Crystal record: In5GaAl2P6Sb2 (Fmm2)

This crystal was derived from Ga3AlAs3Sb (Pmm2; itself made from GaAs by substitution) by replacing As by P, then replacing 83.3% of the Ga by In in an ordered pattern.

r2SCAN: meta-GGA DFT (VASP), gave the structure
HSE06: hybrid DFT (VASP), at the r2SCAN geometry

Computing times, on virtual CPUs of a shared Intel Xeon server
Method | k-points | One run
r2SCAN (VASP) | 6×6×6 | 3.6 min on 16 CPUs
SCAN (VASP) | 6×6×6 | 15 min on 8 CPUs
HSE06 (VASP) | 3×3×3 | 9.3 min on 16 CPUs
One run is the wall time to compute the 16-atom cell from scratch, at fixed geometry with those k-points, plus any analysis of its bands, orbitals and charges, which differs between methods.

The formation energy's elemental references include orthorhombic P.

The crystal is orthorhombic (Fmm2). Its primitive cell in extended XYZ format, in Å:
16
Lattice="-4.1794 4.1597 0 -4.1794 -4.1597 0 4.1794 0 11.7873" pbc="T T T"
Al -2.09 -2.08 2.846
Al -2.09 2.08 2.882
In 0 0 0.139
In -4.179 0 0.139
In 0 0 5.592
In -4.179 0 5.592
In -2.09 -2.08 9.054
Ga -2.09 2.08 9.097
P -6.269 0.017 4.101
P -2.09 -0.017 4.101
P 2.09 -0.095 10.444
P -2.09 0.095 10.444
P -4.198 -2.08 1.638
P -4.161 2.08 1.638
Sb -0.105 2.08 7.402
Sb 0.105 -2.08 7.402

At 0 K, the machine-learned potential PET-OMat-S finds no imaginary vibration in a supercell of 64 atoms. Its r2SCAN energy of mixing from Ga3AlP3Sb and In3AlP3Sb in the Pmm2 structure is +3 meV/atom.

Property | Method and value
Band gap (eV) | r2SCAN gives 0.73, HSE06 gives 1.06
Formation energy (eV/atom) | r2SCAN gives −0.377
Volume per atom (Å³) | r2SCAN gives 25.62
Harmonic-mean electron mass (m_e) | r2SCAN gives 0.103

In r2SCAN the gap is nearly direct in this ordered cell; the valence edge is mainly Sb p and In p; the conduction edge is mainly P s and In s. Local-orbital LDA in the program GPAW disagrees on the band gap, giving 0.21 eV. PBEsol in the program VASP disagrees on the band gap, giving 0.34 eV. The tight-binding model GFN1-xTB has no result, as it failed a test of convergence.